Relaxed structures: In2AlSb3

One point defect at a time was put into In2AlSb3: Al vacancy; Al-on-In antisite. The perfect cell has 30 atoms. Its lattice was held, and the atoms relaxed.

In2AlSb3 (I-4m2), relaxed in PBE (VASP):
{"group": "I-4m2", "cell": {"a": 4.604, "c": 19.428}, "sites": [["Al", "2d", 0, 0.5, 0.75], ["In", "4f", 0, 0.5, 0.0867], ["Sb", "2a", 0, 0, 0], ["Sb", "4e", 0, 0, 0.3259]]}

In2AlSb3 (I-4m2), relaxed in LDA (CP2K):
{"group": "I-4m2", "cell": {"a": 4.494, "c": 18.914}, "sites": [["Al", "2d", 0, 0.5, 0.75], ["In", "4f", 0, 0.5, 0.0865], ["Sb", "2a", 0, 0, 0], ["Sb", "4e", 0, 0, 0.3262]]}

A neutral Al vacancy in In2AlSb3 (I-4m2), 30-atom cell, relaxed in PBE (VASP):
{"group": "I-4", "cell": {"a": 10.294, "c": 19.428}, "sites": [["Al", "8g", 0.1019, 0.1989, 0.7527], ["In", "4f", 0, 0.5, 0.5856], ["In", "8g", 0.0935, 0.2034, 0.0902], ["In", "8g", 0.1004, 0.2055, 0.4102], ["Sb", "2a", 0, 0, 0], ["Sb", "4e", 0, 0, 0.3254], ["Sb", "8g", 0.0938, 0.6865, 0.1842], ["Sb", "8g", 0.1012, 0.6989, 0.8263], ["Sb", "8g", 0.1026, 0.7002, 0.4993]]}

A neutral Al vacancy in In2AlSb3 (I-4m2), 30-atom cell, relaxed in r2SCAN (VASP):
{"group": "I-4", "cell": {"a": 10.179, "c": 19.224}, "sites": [["Al", "8g", 0.1016, 0.1992, 0.7523], ["In", "4f", 0, 0.5, 0.5854], ["In", "8g", 0.0937, 0.2035, 0.0899], ["In", "8g", 0.1002, 0.2054, 0.4104], ["Sb", "2a", 0, 0, 0], ["Sb", "4e", 0, 0, 0.3259], ["Sb", "8g", 0.0943, 0.6873, 0.1834], ["Sb", "8g", 0.1009, 0.6991, 0.8267], ["Sb", "8g", 0.1026, 0.7004, 0.4994]]}

A neutral Al vacancy in In2AlSb3 (I-4m2), 30-atom cell, relaxed in LDA (CP2K):
{"group": "I-4", "cell": {"a": 10.049, "c": 18.914}, "sites": [["Al", "8g", 0.1047, 0.1984, 0.7527], ["In", "4f", 0, 0.5, 0.5853], ["In", "8g", 0.0923, 0.2039, 0.0904], ["In", "8g", 0.1003, 0.2064, 0.4101], ["Sb", "2a", 0, 0, 0], ["Sb", "4e", 0, 0, 0.3258], ["Sb", "8g", 0.0912, 0.6807, 0.1856], ["Sb", "8g", 0.0998, 0.6999, 0.8266], ["Sb", "8g", 0.1032, 0.7005, 0.4994]]}

A neutral Al-on-In antisite in In2AlSb3 (I-4m2), 30-atom cell, relaxed in PBE (VASP):
30
Lattice="4.6038 9.2076 0 9.2076 -4.6038 0 -2.3019 6.9057 -9.7138" pbc="T T T"
In -0.024 6.898 -8.047
In 4.604 6.906 -8.03
In 9.232 6.913 -8.047
In 4.595 11.541 -8.048
In 9.216 11.478 -8.048
Sb 0.015 4.618 -6.313
Sb 4.617 4.585 -6.348
Sb 9.208 4.604 -6.334
Sb 4.59 9.226 -6.348
Sb 9.192 9.193 -6.313
Al 6.906 0 -4.854
Al 2.33 4.61 -4.839
Al 6.9 4.622 -4.843
Al 2.307 9.19 -4.843
Al 6.877 9.201 -4.839
Sb 2.302 2.302 -3.373
Sb 6.932 2.306 -3.381
Sb 11.484 6.902 -3.381
Sb 2.409 6.901 -3.314
Sb 6.798 6.91 -3.314
In 9.192 -2.347 -1.682
In 4.619 2.347 -1.682
In 9.246 2.283 -1.682
Al 4.604 6.906 -1.688
In 9.169 6.925 -1.682
Sb 4.61 4.72 -0.07
Sb 4.598 9.092 -0.07
Sb 4.6 0.032 0.001
Sb 9.212 -0.032 0.001
Sb 9.208 4.604 -0.009

A neutral Al-on-In antisite in In2AlSb3 (I-4m2), 30-atom cell, relaxed in r2SCAN (VASP):
30
Lattice="4.552 9.104 0 9.104 -4.552 0 -2.276 6.828 -9.6121" pbc="T T T"
Sb 6.831 6.799 -9.61
Sb 2.272 6.857 -9.61
In -0.024 6.822 -7.964
In 9.128 6.834 -7.964
In 4.543 11.41 -7.968
In 9.113 11.35 -7.968
In 4.552 6.828 -7.946
Sb 4.565 4.533 -6.287
Sb 0.014 4.565 -6.254
Sb 9.104 4.552 -6.272
Sb 4.539 9.123 -6.287
Sb 9.09 9.091 -6.254
Al 6.828 0 -4.804
Al 2.302 4.558 -4.79
Al 6.823 4.57 -4.793
Al 2.281 9.086 -4.793
Al 6.802 9.098 -4.79
Sb 2.276 2.276 -3.332
Sb 6.852 2.28 -3.341
Sb 2.379 6.823 -3.277
Sb 6.725 6.833 -3.277
Sb 11.355 6.824 -3.341
In 9.089 -2.317 -1.66
In 4.567 2.317 -1.66
In 9.141 2.258 -1.663
Al 4.552 6.828 -1.667
In 9.067 6.846 -1.663
Sb 4.557 4.662 -0.068
Sb 4.547 8.994 -0.068
Sb 9.104 4.552 -0.009

A neutral Al-on-In antisite in In2AlSb3 (I-4m2), 30-atom cell, relaxed in LDA (CP2K):
30
Lattice="4.4939 8.9878 0 8.9878 -4.4939 0 -2.2469 6.7408 -9.4572" pbc="T T T"
Sb 6.745 6.713 -9.454
Sb 2.243 6.769 -9.454
In -0.024 6.736 -7.837
In 4.494 6.741 -7.818
In 9.012 6.746 -7.837
In 8.997 11.206 -7.84
In 4.485 11.263 -7.84
Sb 0.014 4.507 -6.155
Sb 4.507 4.475 -6.186
Sb 8.988 4.494 -6.172
Sb 4.481 9.007 -6.186
Sb 8.973 8.975 -6.155
Al 6.741 0 -4.727
Al 2.272 4.499 -4.712
Al 6.737 4.512 -4.716
Al 2.251 8.969 -4.716
Al 6.715 8.982 -4.712
Sb 2.247 2.247 -3.277
Sb 6.765 2.251 -3.287
Sb 11.211 6.737 -3.287
Sb 2.348 6.736 -3.223
Sb 6.64 6.746 -3.223
In 8.973 -2.286 -1.632
In 9.023 2.229 -1.635
In 4.509 2.286 -1.632
Al 4.494 6.741 -1.639
In 8.953 6.759 -1.635
Sb 4.499 4.601 -0.066
Sb 4.488 8.881 -0.066
Sb 8.988 4.494 -0.01
